Relaxed structures: AlAs

In AlAs, one Al atom in 16 was replaced by Si, Cd or Hg. All runs used one cell of 32 atoms, in which the atoms and the lattice relaxed.

Si substituting for Al in AlAs (Fm-3m), 1 in 16, relaxed in r2SCAN:
{"group": "Im-3m", "cell": {"a": 10.508}, "sites": [["Al", "6b", 0, 0, 0.5], ["Al", "24h", 0, 0.2497, 0.2497], ["As", "8c", 0.25, 0.25, 0.25], ["As", "12d", 0, 0.25, 0.5], ["As", "12e", 0, 0, 0.2462], ["Si", "2a", 0, 0, 0]]}

Si substituting for Al in AlAs (Fm-3m), 1 in 16, relaxed in PBEsol:
{"group": "Im-3m", "cell": {"a": 10.484}, "sites": [["Al", "6b", 0, 0, 0.5], ["Al", "24h", 0, 0.2496, 0.2496], ["As", "8c", 0.25, 0.25, 0.25], ["As", "12d", 0, 0.25, 0.5], ["As", "12e", 0, 0, 0.2463], ["Si", "2a", 0, 0, 0]]}

Cd substituting for Al in AlAs (Fm-3m), 1 in 16, relaxed in r2SCAN:
{"group": "Im-3m", "cell": {"a": 10.568}, "sites": [["Al", "6b", 0, 0, 0.5], ["Al", "24h", 0, 0.2497, 0.2497], ["As", "8c", 0.25, 0.25, 0.25], ["As", "12d", 0, 0.25, 0.5], ["As", "12e", 0, 0, 0.2609], ["Cd", "2a", 0, 0, 0]]}

Cd substituting for Al in AlAs (Fm-3m), 1 in 16, relaxed in PBEsol:
{"group": "Im-3m", "cell": {"a": 10.535}, "sites": [["Al", "6b", 0, 0, 0.5], ["Al", "24h", 0, 0.2497, 0.2497], ["As", "8c", 0.25, 0.25, 0.25], ["As", "12d", 0, 0.25, 0.5], ["As", "12e", 0, 0, 0.2598], ["Cd", "2a", 0, 0, 0]]}

Hg substituting for Al in AlAs (Fm-3m), 1 in 16, relaxed in r2SCAN:
{"group": "Im-3m", "cell": {"a": 10.578}, "sites": [["Al", "6b", 0, 0, 0.5], ["Al", "24h", 0, 0.2499, 0.2499], ["As", "8c", 0.25, 0.25, 0.25], ["As", "12d", 0, 0.25, 0.5], ["As", "12e", 0, 0, 0.2607], ["Hg", "2a", 0, 0, 0]]}

Hg substituting for Al in AlAs (Fm-3m), 1 in 16, relaxed in PBEsol:
{"group": "Im-3m", "cell": {"a": 10.542}, "sites": [["Al", "6b", 0, 0, 0.5], ["Al", "24h", 0, 0.2499, 0.2499], ["As", "8c", 0.25, 0.25, 0.25], ["As", "12d", 0, 0.25, 0.5], ["As", "12e", 0, 0, 0.2596], ["Hg", "2a", 0, 0, 0]]}
